Computed properties of W6HgSiSe6 (P-6)

This crystal was built from W6CdPbSe6 (P-6; itself made from Mo3InSe3 by substitution) by replacing Pb by Si, then replacing Cd by Hg.

PBE: plane-wave DFT (VASP), gave the structure
PET-OMAD-S: machine-learned potential, relaxed for itself

Computing times, on virtual CPUs of a shared server
Method | k-points | One run
PBE (VASP) | 5×5×7 | 3.6 min on 2 CPUs
r2SCAN (VASP) | 5×5×7 | 3.7 min on 4 CPUs
PET-OMAD-S | n/a | under 1 s on 1 CPU
One run is the wall time to compute the 14-atom cell from scratch, at fixed geometry with those k-points, plus any analysis of its bands, orbitals and charges, which differs between methods.

A machine-learned potential finds that this structure, once disturbed, distorts and gains at least 70 meV per atom.

Hexagonal, P-6 (No. 174), with a = 8.685 Å, c = 4.550 Å
Se 3j (0.2528, 0.2823, 0), 3k (0.4380, 0.0623, 1/2)
Hg 1b (0, 0, 1/2)
W 3j (0.1371, 0.5149, 0), 3k (0.2874, 0.4692, 1/2)
Si 1e (2/3, 1/3, 0)

At 0 K, PET-OMAD-S finds it unstable, with imaginary vibration at the zone centre (down to 121i cm⁻¹).

Method | Formation energy (eV/atom) | Volume per atom (Å³)
PBE | −0.015 | 21.23
PET-OMAD-S | −0.078 | 19.25

It has no band gap in PBE.